Computed properties of ZrTaCN (P3m1)

The starting structure is that of ZrN (P6_3/mmc), with half of the N replaced by C and half of the Zr replaced by Ta in one ordered arrangement.

How was it computed?
We optimised the atoms and lattice with plane-wave PBE in Quantum ESPRESSO, keeping the symmetry. For comparison we relaxed it with the machine-learned potential MACE-MPA-0.

Computing times, on virtual CPUs of a shared server
Method | k-points | One run
PBE (Quantum ESPRESSO) | 15×15×8 | 93 s on 4 CPUs
MACE-MPA-0 | n/a | under 1 s on 1 CPU
One run is the wall time to compute the 4-atom cell from scratch, at fixed geometry with those k-points, plus any analysis of its bands, orbitals and charges, which differs between methods.

The density of states is a broadened average over interpolated bands, and can be 20% or more from the value at the Fermi level itself. The formation energy's elemental references include diamond-cubic C. The Fermi velocity is from interpolated bands, which at times puts it 10 to 20% too low.

Where are the atoms?
data_ZrTaCN
_symmetry_space_group_name_H-M 'P3m1'
_symmetry_Int_Tables_number 156
_cell_length_a 3.139
_cell_length_b 3.139
_cell_length_c 5.469
_cell_angle_alpha 90
_cell_angle_beta 90
_cell_angle_gamma 120
loop_
_atom_site_label
_atom_site_fract_x
_atom_site_fract_y
_atom_site_fract_z
C1 0 0 0.4886
N1 0 0 0.0107
Zr1 0.6667 0.3333 0.7434
Ta1 0.3333 0.6667 0.2573

What does the calculation predict?
Formation energy (eV/atom): PBE gives −1.075, MACE-MPA-0 gives −1.076
Volume per atom (Å³): PBE gives 11.67, MACE-MPA-0 gives 11.73
Bulk modulus (GPa): MACE-MPA-0 gives 282
Density of states at E_F (states/eV per atom): PBE gives 0.22
Mean Fermi velocity (10⁵ m/s): PBE gives 5.3

It has no band gap in PBE, and the states at the Fermi level are mainly Zr d and Ta d.

What is known of its stability?
At 0 K, MACE-MPA-0 finds no imaginary vibration in a supercell of 32 atoms.